Monoclinic Fe7Co5Ni2 from first principles

The starting structure is that of CoFe (Pm-3m), with 2/7 of the Co replaced by Ni in one ordered arrangement.

Method
The geometry is from PBEsol (VASP, 450 eV cutoff) under symmetry constraints. Values from the machine-learned potential MACE-MPA-0 follow a separate relaxation.

Computing times, on virtual CPUs of a shared server
Method | k-points | One run
PBEsol (VASP) | 5×11×3 | 3.5 min on 8 CPUs
MACE-MPA-0 | n/a | under 1 s on 1 CPU
One run is the wall time to compute the 14-atom cell from scratch, at fixed geometry with those k-points, plus any analysis of its bands, orbitals and charges, which differs between methods.

The density of states is a broadened average over interpolated bands, and can be 20% or more from the value at the Fermi level itself. The spins were started parallel, and another order may lie lower. The k-mesh alone can make changes of about 3% in the density of states, so its trend here is hardly resolved.

Structure
The crystal is monoclinic (P2/m). Its primitive cell in fractional coordinates:
a, b, c = 6.168, 2.786, 9.084 Å; α, β, γ = 90°, 100.62°, 90°
Fe 0.5692 0 0.8634
Fe 0.4308 0 0.1366
Fe 0.3017 0 0.4335
Fe 0.1235 0 0.7147
Fe 0 0 0
Fe 0.8765 0 0.2853
Fe 0.6983 0 0.5665
Co 0.7196 0.5 0.074
Co 0.2804 0.5 0.926
Co 0.1577 0.5 0.2153
Co 0 0.5 0.5
Co 0.8423 0.5 0.7847
Ni 0.5858 0.5 0.3438
Ni 0.4142 0.5 0.6562

Stability
At 0 K, MACE-MPA-0 finds no imaginary vibration in a supercell of 28 atoms.

Properties
Property | PBEsol | MACE-MPA-0
Formation energy (eV/atom) | 0.009 | −0.018
Spin moment per atom (μB) | 2.05 | n/a
Volume per atom (Å³) | 10.96 | 11.69
Bulk modulus (GPa) | n/a | 194
Density of states within 0.4 eV of E_F (states/eV per atom) | 0.89 | n/a

It has no band gap in PBEsol.